Crystal record: Ag3AuV2O6 (Pc)

The starting structure is that of Ag2BiO3 (Pc), with Bi replaced by V, and the Ag on one of its sites replaced by Au.

VASP relaxed the atoms and the lattice in PBE+U, with PBE PAW potentials (O, V_pv, Ag, Au), a 520 eV cutoff, Gaussian smearing of 0.05 eV, U = 3.25 eV on V d and 5×4×3 k-points along the computed cell's own vectors. r2SCAN was run once at that geometry, with no U, from the same starting spins. The spins are collinear and spin–orbit coupling is left out, so no moment has an orbital part. An atom's moment is the part within a sphere round it, so the atoms' moments needn't add up to the cell's. In a test, such moments on V to Ni lay typically 0.2 to 0.4 μB from measured ordered moments. In a test, a search of spin orders like the one below ended with antiparallel spins for three in four known antiferromagnets, and with parallel ones for seven in eight ferromagnets.

Computing times, on virtual CPUs of a shared Intel Xeon server
Method | k-points | Work | Runs | Total CPU time
PBE+U (VASP) | 5×4×3 | 1 cell of 24 atoms, relaxed | 6 | 6.7 h
r2SCAN (VASP) | 5×4×3 | 1 cell of 24 atoms, fixed geometry | 1 | 2.1 h
A total includes any relaxation, mostly from another method's geometry, and further runs for band edges, spin states, other properties or references, whose cells and meshes can differ.

The atoms moved far, or the cell changed much in shape, as it relaxed. So its bonds may not be those of the starting structure. The PBE+U formation energy is against the pure elements, each relaxed by the same method but with no U on V. It includes the fitted corrections of Wang et al. (2021) that the Materials Project uses: −0.687 eV for each O and −1.700 eV for each V. In a test on known compounds, such values lay typically 0.05 eV per atom from measured enthalpies, and over 0.18 in one case of ten. It doesn't show whether the crystal is stable against other compounds.

The crystal is monoclinic (Pc). Its 24-atom cell in fractional coordinates:
a, b, c = 5.378, 6.31, 11.778 Å; α, β, γ = 90°, 123.96°, 90°
O 0.8222 0.3474 0.1849
O 0.8596 0.9692 0.0454
O 0.5706 0.7016 0.4106
O 0.6607 0.9501 0.2336
O 0.8222 0.6526 0.6849
O 0.2008 0.3124 0.0218
O 0.8596 0.0308 0.5454
O 0.2534 0.0455 0.4507
O 0.2008 0.6876 0.5218
O 0.2534 0.9545 0.9507
O 0.5706 0.2984 0.9106
O 0.6607 0.0499 0.7336
V 0.5782 0.1456 0.0669
V 0.5782 0.8544 0.5669
V 0.9063 0.8841 0.4159
V 0.9063 0.1159 0.9159
Ag 0.3829 0.3535 0.5972
Ag 0.295 0.9107 0.7645
Ag 0.7643 0.3649 0.4903
Ag 0.7643 0.6351 0.9903
Ag 0.295 0.0893 0.2645
Ag 0.3829 0.6465 0.0972
Au 0.1903 0.53 0.2854
Au 0.1903 0.47 0.7854

Spin moments in μB, in the same order of atoms:
PBE+U: −0.07 −0.02 −0.02 −0.04 −0.07 −0.04 −0.02 −0.04 −0.04 −0.04 −0.02 −0.04 1.09 1.09 1.05 1.05 0.00 0.00 0.00 0.00 0.00 0.00 −0.01 −0.01
r2SCAN: −0.08 −0.01 −0.01 −0.05 −0.08 −0.03 −0.01 −0.05 −0.03 −0.05 −0.01 −0.05 1.09 1.09 1.01 1.01 0.00 0.00 0.01 0.01 0.00 0.00 0.00 0.00

Property | Method and value
Net spin moment of the 24-atom cell | PBE+U gives 4.00 μB, r2SCAN gives 4.00 μB
Formation energy | PBE+U gives −1.310 eV/atom
Volume | PBE+U gives 13.81 Å³ per atom

In PBE+U the state given has parallel spins, and a gap at the computed k-points. Its spins started with sizes of 3 μB on V. The crystal was first relaxed from a start with parallel spins, and two other patterns of signs were then tried at that geometry. The first state is the one given. The nearest other had antiparallel spins that cancel, and lay 3 meV per atom of V above it. So small a difference leaves the true order open. The relaxation kept the symmetry of the atoms and their starting spins. Any distortions of under 0.02 Å were then averaged out.